Relaxed structures: YInSc5N7

Biaxial strain was applied to YInSc5N7 in the (001) plane. Positive strain is tensile. Indices refer to the conventional cell of the ordered crystal (Cm). The atoms and the rest of the lattice relaxed, so that the only stress is the imposed one.

YInSc5N7 (Cm), -2% biaxial strain in the (001) plane, relaxed in PBEsol (Quantum ESPRESSO):
{"group": "Cm", "cell": {"a": 10.455, "b": 3.159, "c": 9.784, "beta": 95.91}, "sites": [["In", "2a", 0.2142, 0.5, 0.3513], ["N", "2a", 0.0017, 0.5, 0.0027], ["N", "2a", 0.0654, 0, 0.2815], ["N", "2a", 0.1306, 0.5, 0.5752], ["N", "2a", 0.214, 0, 0.865], ["N", "2a", 0.288, 0.5, 0.1359], ["N", "2a", 0.3635, 0, 0.4241], ["N", "2a", 0.4339, 0.5, 0.7242], ["Sc", "2a", 0.0009, 0, 0.4941], ["Sc", "2a", 0.0711, 0.5, 0.7914], ["Sc", "2a", 0.1437, 0, 0.0692], ["Sc", "2a", 0.3583, 0.5, 0.9321], ["Sc", "2a", 0.429, 0, 0.2102], ["Y", "2a", 0.2857, 0, 0.6432]]}

YInSc5N7 (Cm), -1% biaxial strain in the (001) plane, relaxed in PBEsol (Quantum ESPRESSO):
{"group": "Cm", "cell": {"a": 10.562, "b": 3.191, "c": 9.72, "beta": 95.97}, "sites": [["In", "2a", 0.2141, 0.5, 0.3516], ["N", "2a", 0.0016, 0.5, 0.0023], ["N", "2a", 0.0653, 0, 0.2812], ["N", "2a", 0.1314, 0.5, 0.5746], ["N", "2a", 0.2139, 0, 0.8649], ["N", "2a", 0.2878, 0.5, 0.1361], ["N", "2a", 0.3642, 0, 0.4242], ["N", "2a", 0.4341, 0.5, 0.7226], ["Sc", "2a", 0.0006, 0, 0.4954], ["Sc", "2a", 0.0707, 0.5, 0.7911], ["Sc", "2a", 0.1436, 0, 0.0697], ["Sc", "2a", 0.358, 0.5, 0.9325], ["Sc", "2a", 0.4295, 0, 0.2108], ["Y", "2a", 0.2853, 0, 0.6431]]}

YInSc5N7 (Cm), +1% biaxial strain in the (001) plane, relaxed in PBEsol (Quantum ESPRESSO):
{"group": "Cm", "cell": {"a": 10.775, "b": 3.256, "c": 9.605, "beta": 95.97}, "sites": [["In", "2a", 0.2141, 0.5, 0.3519], ["N", "2a", 0.0011, 0.5, 0.0017], ["N", "2a", 0.0648, 0, 0.2806], ["N", "2a", 0.133, 0.5, 0.5737], ["N", "2a", 0.2135, 0, 0.865], ["N", "2a", 0.2872, 0.5, 0.1366], ["N", "2a", 0.3659, 0, 0.4245], ["N", "2a", 0.4341, 0.5, 0.7206], ["Sc", "2a", 0.0001, 0, 0.4968], ["Sc", "2a", 0.0698, 0.5, 0.7906], ["Sc", "2a", 0.1436, 0, 0.0704], ["Sc", "2a", 0.3575, 0.5, 0.9331], ["Sc", "2a", 0.4305, 0, 0.2118], ["Y", "2a", 0.2848, 0, 0.6427]]}

YInSc5N7 (Cm), +2% biaxial strain in the (001) plane, relaxed in PBEsol (Quantum ESPRESSO):
{"group": "Cm", "cell": {"a": 10.882, "b": 3.288, "c": 9.55, "beta": 95.89}, "sites": [["In", "2a", 0.2141, 0.5, 0.3521], ["N", "2a", 0.0008, 0.5, 0.0013], ["N", "2a", 0.0643, 0, 0.2803], ["N", "2a", 0.1339, 0.5, 0.5732], ["N", "2a", 0.2132, 0, 0.865], ["N", "2a", 0.2867, 0.5, 0.137], ["N", "2a", 0.367, 0, 0.4248], ["N", "2a", 0.434, 0.5, 0.7199], ["Sc", "2a", 0.0694, 0.5, 0.7903], ["Sc", "2a", 0.1436, 0, 0.0707], ["Sc", "2a", 0.3573, 0.5, 0.9334], ["Sc", "2a", 0.4311, 0, 0.2122], ["Sc", "2a", 0.5, 0.5, 0.4972], ["Y", "2a", 0.2846, 0, 0.6425]]}

YInSc5N7 (Cm), +2% biaxial strain in the (001) plane, other dimensions held, relaxed in PBEsol (Quantum ESPRESSO):
{"group": "Cm", "cell": {"a": 10.882, "b": 3.288, "c": 9.664, "beta": 96.11}, "sites": [["In", "2a", 0.2145, 0.5, 0.3515], ["N", "2a", 0.001, 0.5, 0.0016], ["N", "2a", 0.0649, 0, 0.2806], ["N", "2a", 0.1332, 0.5, 0.5738], ["N", "2a", 0.2132, 0, 0.8651], ["N", "2a", 0.2873, 0.5, 0.1365], ["N", "2a", 0.3662, 0, 0.4246], ["N", "2a", 0.4337, 0.5, 0.7205], ["Sc", "2a", 0.0002, 0, 0.497], ["Sc", "2a", 0.0692, 0.5, 0.7905], ["Sc", "2a", 0.1437, 0, 0.07], ["Sc", "2a", 0.3572, 0.5, 0.9335], ["Sc", "2a", 0.4312, 0, 0.212], ["Y", "2a", 0.2845, 0, 0.6428]]}
